Monoclinic Sc2Pd4ZnIn from first principles

This crystal was modelled from Sc2Pd4ZnIn (R-3m) by rearranging the Zn and In atoms into a pattern of space group C2/m.

How was it computed?
VASP relaxed the cell in r2SCAN, with PBE PAW potentials (Sc_sv, Zn, Pd, In_d), a 450 eV cutoff, Gaussian smearing of 0.1 eV. A copy was also relaxed with PBEsol (VASP) and the machine-learned potential PET-OMAD-S.

Computing times, on virtual CPUs of a shared Intel Xeon server
Method | k-points | One run
r2SCAN (VASP) | 5×5×4 | 7 min on 16 CPUs
PBEsol (VASP) | 5×5×4 | 2.9 min on 12 CPUs
PET-OMAD-S | n/a | under 1 s on 1 CPU
One run is the wall time to compute the 24-atom cell from scratch, at fixed geometry with those k-points, plus any analysis of its bands, orbitals and charges, which differs between methods.

The density of states is a broadened average over interpolated bands, and can be 20% or more from the value at the Fermi level itself. The k-mesh alone can make changes of about 3% in the density of states, so its trend here is hardly resolved.

Where are the atoms?
data_Sc2Pd4ZnIn
_symmetry_space_group_name_H-M 'C2/m'
_symmetry_Int_Tables_number 12
_cell_length_a 7.925
_cell_length_b 13.572
_cell_length_c 7.94
_cell_angle_alpha 90
_cell_angle_beta 110.34
_cell_angle_gamma 90
loop_
_atom_site_label
_atom_site_fract_x
_atom_site_fract_y
_atom_site_fract_z
Sc1 0.2478 0 0.2616
Sc2 0.2524 0.3331 0.2464
Zn1 0 0.3357 0.5
In1 0 0 0.5
Pd1 0.8601 0 0.1118
Pd2 0.3828 0.1599 0.1353
Pd3 0.1303 0.1727 0.3838
Pd4 0.6184 0 0.3684
In2 0 0.1688 0
Zn2 0 0.5 0

What does the calculation predict?
Method | Formation energy (eV/atom) | Volume per atom (Å³) | Bulk modulus (GPa) | Density of states within 0.4 eV of E_F (states/eV per atom)
r2SCAN | −0.839 | 16.68 | n/a | 0.52
PBEsol | −0.806 | 16.27 | n/a | 0.55
PET-OMAD-S | −0.819 | 16.22 | 128 | n/a

It has no band gap in r2SCAN.

What is known of its stability?
At 0 K, PET-OMAD-S finds no imaginary vibration at the zone centre.